Relaxed structures: H4FeO2Cl2

In H4FeO2Cl2, every Fe atom was replaced by Mn, Co or Cu. Each began in the structure of H4FeO2Cl2, and the atoms and the lattice relaxed within its symmetry.

H4MnO2Cl2 (C2/m), spin-polarized, not the ground state, relaxed in PBEsol:
{"group": "C2/m", "cell": {"a": 7.573, "b": 8.505, "c": 3.664, "beta": 101.77}, "sites": [["Cl", "4i", 0.2373, 0, 0.5871], ["H", "8j", 0.0901, 0.3151, 0.1557], ["Mn", "2a", 0, 0, 0], ["O", "4g", 0, 0.2457, 0]]}

H4CoO2Cl2 (C2/m), spin-polarized, relaxed in PBEsol:
{"group": "C2/m", "cell": {"a": 8.464, "b": 8.098, "c": 3.525, "beta": 110.71}, "sites": [["Cl", "4i", 0.2138, 0, 0.6802], ["Co", "2a", 0, 0, 0], ["H", "8j", 0.1007, 0.3148, 0.1166], ["O", "4g", 0, 0.243, 0]]}

H4CuO2Cl2 (C2/m), spin-polarized, not the ground state, unstable to distortion according to a learned potential, relaxed in PBEsol:
{"group": "C2/m", "cell": {"a": 7.801, "b": 8.194, "c": 3.782, "beta": 110.12}, "sites": [["Cl", "4i", 0.2411, 0, 0.5487], ["Cu", "2a", 0, 0, 0], ["H", "8j", 0.0939, 0.3025, 0.1804], ["O", "4g", 0, 0.2329, 0]]}
